Computed properties of KLi2LaP2 (P-3m1)

This crystal was modelled from NaLi2LaP2 (P-3m1) by replacing Na by K.

Method
Structure relaxed by HSE06 in our DFT code. Relaxed separately: r2SCAN (our DFT code) and the machine-learned potential PET-OMat-S+D3(BJ).

Computing times, on virtual CPUs of a shared AMD EPYC server
Method | k-points | One run
HSE06 (our DFT code) | 7×7×4 | 32 s on 2 CPUs
HSE06 (VASP) | 4×4×3 | not given
r2SCAN (our DFT code) | 7×7×4 | 21 s on 1 CPU
MGGAC (VASP) | 7×7×4 | not given
SCAN (GPAW) | 7×7×4 | not given
SCAN0 (VASP) | 4×4×2 | not given
G0W0@PBE (VASP) | 4×4×2 | not given
evGW@r2SCAN (VASP) | 4×4×2 | not given
PET-OMat-S+D3(BJ) | n/a | under 1 s on 1 CPU
One run is the wall time to compute the 6-atom cell from scratch, at fixed geometry with those k-points, plus any analysis of its bands, orbitals and charges, which differs between methods. Semilocal runs correct the energies, forces and stresses of HSE06 (VASP) for a coarse k-mesh, and a single run's time leaves them out.

The formation energy's elemental references include orthorhombic P.

Properties
Property | HSE06 | r2SCAN | PET-OMat-S+D3(BJ)
Band gap (eV) | 1.62 | 1.40 | n/a
Formation energy (eV/atom) | −1.014 | −1.058 | −0.937
Volume per atom (Å³) | 23.05 | 23.20 | 21.80
Bulk modulus (GPa) | n/a | n/a | 40
Harmonic-mean electron mass (m_e) | n/a | 0.896 | n/a
Harmonic-mean hole mass (m_e) | n/a | 0.47 | n/a

In HSE06 the gap is indirect; the valence edge is mainly P p. evGW@r2SCAN tends to overestimate gaps. The self-consistent evGW@r2SCAN in the program VASP gives a band gap of 2.14 eV. SCAN0 typically makes a semiconductor's gap 0.7 eV too wide. The hybrid SCAN0 in the program VASP disagrees on the band gap, giving 2.49 eV. Local-orbital LDA in the program PySCF disagrees on the band gap, giving 0.88 eV.

Stability
At 0 K, PBEsol in our DFT code finds no imaginary vibration at the zone centre.

Structure
data_KLi2LaP2
_symmetry_space_group_name_H-M 'P-3m1'
_symmetry_Int_Tables_number 164
_cell_length_a 4.329
_cell_length_b 4.329
_cell_length_c 8.521
_cell_angle_alpha 90
_cell_angle_beta 90
_cell_angle_gamma 120
loop_
_atom_site_label
_atom_site_fract_x
_atom_site_fract_y
_atom_site_fract_z
Li1 0.3333 0.6667 0.254
K1 0 0 0
P1 0.6667 0.3333 0.2937
La1 0 0 0.5